Computed properties of Ti3InAl2 (P4/mmm)

The starting structure is a calculated one from the Alexandria database (agm005772248).

How was it computed?
Structure relaxed by r2SCAN in our DFT code. Relaxed separately: PBEsol (our DFT code).

Computing times, on virtual CPUs of a shared AMD EPYC server
Method | k-points | One run
r2SCAN (our DFT code) | 13×13×3 | 28 s on 1 CPU
PBEsol (our DFT code) | 13×13×3 | 17 s on 1 CPU
rSCAN (GPAW) | 13×13×3 | not given
HSE06 (our DFT code) | 11×11×3 | 28 s on 4 CPUs
HISS (our DFT code) | 11×11×3 | 27 s on 4 CPUs
One run is the wall time to compute the 6-atom cell from scratch, at fixed geometry with those k-points, plus any analysis of its bands, orbitals and charges, which differs between methods.

The plasma energy is the unscreened one, from the bands' slopes on the Fermi surface, which was sampled on a fine grid of its own, and not on the k-mesh. It is not the plasmon's energy, which is shifted by transitions between bands. Among metals that have been measured, Drude fits to optical data mostly come within 10% of such values for simple and noble metals. They are up to about 40% lower for transition metals and their compounds, and lower still for strongly correlated ones. The mean over directions is a root mean square, and can be far from the value in any one direction: here the values in the basal plane and along c differ by a factor of up to 2.1. The resistivity is only the part that phonons cause in a perfect, ordered crystal, by the Boltzmann equation with harmonic phonons and no thermal expansion. In tests, half of 74 compounds measured 1.1 to 2 times r2SCAN's value, or 1.2 to 2.1 times PBEsol's, in part from their defects. A quarter measured more, carbides often several times as much, and a few about a third less than was computed. The mean over directions is the inverse of the mean conductivity, and is near a polycrystal's value.

Where are the atoms?
The crystal is tetragonal (P4/mmm). Its primitive cell in JSON:
{"lattice_angstrom": [[2.8828, 0.0, 0.0], [0.0, 2.8828, 0.0], [0.0, 0.0, 12.2765]], "species": ["Al", "Al", "Ti", "Ti", "Ti", "In"], "fractional": [[0.5, 0.5, 0.1597], [0.5, 0.5, 0.8403], [0.0, 0.0, 0.0], [0.0, 0.0, 0.3161], [0.0, 0.0, 0.6839], [0.5, 0.5, 0.5]]}

What does the calculation predict?
Method | Formation energy (eV/atom) | Volume per atom (Å³) | Resistivity from phonons at 300 K (mean over directions), in μΩ cm | Drude plasma energy (mean over directions), in eV
r2SCAN | −0.389 | 17.00 | 17.1 | 4.20
PBEsol | −0.350 | 16.65 | 18.1 | 4.19

It has no band gap in r2SCAN, and the states at the Fermi level are mainly Ti d. It has none in HSE06 or HISS either.

What is known of its stability?
At 0 K, r2SCAN finds no imaginary vibration in a supercell of 300 atoms.